Cubic Zr2PdAu from first principles

Zr2PdAu was built from Sc2PdAu (Fmmm) by replacing Sc by Zr.

Method
r2SCAN: meta-GGA DFT (our DFT code), gave the structure
HSE06: hybrid DFT (our DFT code), relaxed for itself
PBEsol: plane-wave DFT (our DFT code), relaxed for itself
PET-OMat-S: machine-learned potential, relaxed for itself

Computing times, on virtual CPUs of a shared AMD EPYC server
Method | k-points | One run
r2SCAN (our DFT code) | 10×10×10 | 23 s on 1 CPU
r2SCAN (VASP) | 10×10×10 | not given
PBEsol (our DFT code) | 10×10×10 | 16 s on 1 CPU
TM (VASP) | 10×10×10 | not given
rSCAN (GPAW) | 10×10×10 | not given
HSE06 (our DFT code) | 8×8×8 | 27 s on 4 CPUs
HSE12s (our DFT code) | 8×8×8 | 26 s on 4 CPUs
PET-OMat-S | n/a | under 1 s on 1 CPU
One run is the wall time to compute the 4-atom cell from scratch, at fixed geometry with those k-points, plus any analysis of its bands, orbitals and charges, which differs between methods.

A machine-learned potential finds that this structure, once disturbed, distorts and gains at least 56 meV per atom. The Fermi velocity is from interpolated bands, which at times puts it 10 to 20% too low. HSE06 tends to make a metal's bands too wide and its moments too large, so a GGA is often nearer to measurement. The density of states is a broadened average over interpolated bands, and can be 20% or more from the value at the Fermi level itself.

Structure
The crystal is cubic (Fm-3m). Its primitive cell in extended XYZ format, in Å:
4
Lattice="0 3.3783 3.3783 3.3783 0 3.3783 3.3783 3.3783 0" pbc="T T T"
Zr 1.689 1.689 1.689
Zr 5.068 5.068 5.068
Pd 0 0 0
Au 3.378 3.378 3.378

Properties
Formation energy (eV/atom): r2SCAN gives −0.531, HSE06 gives −0.535, PBEsol gives −0.539, PET-OMat-S gives −0.531
Volume per atom (Å³): r2SCAN gives 19.28, HSE06 gives 19.26, PBEsol gives 18.76, PET-OMat-S gives 19.53
Density of states at E_F (states/eV per atom): r2SCAN gives 1.13, HSE06 gives 0.97, PBEsol gives 1.14
Highest phonon at Γ (cm⁻¹): PBEsol gives 172, PET-OMat-S gives 162
Mean Fermi velocity (10⁵ m/s): r2SCAN gives 4.1, HSE06 gives 4.4, PBEsol gives 4.1

It has no band gap in r2SCAN, and the states at the Fermi level are mainly Zr d. It has none in HSE06 or HSE12s either.

Stability
At 0 K, PBEsol finds almost no stiffness against one strain.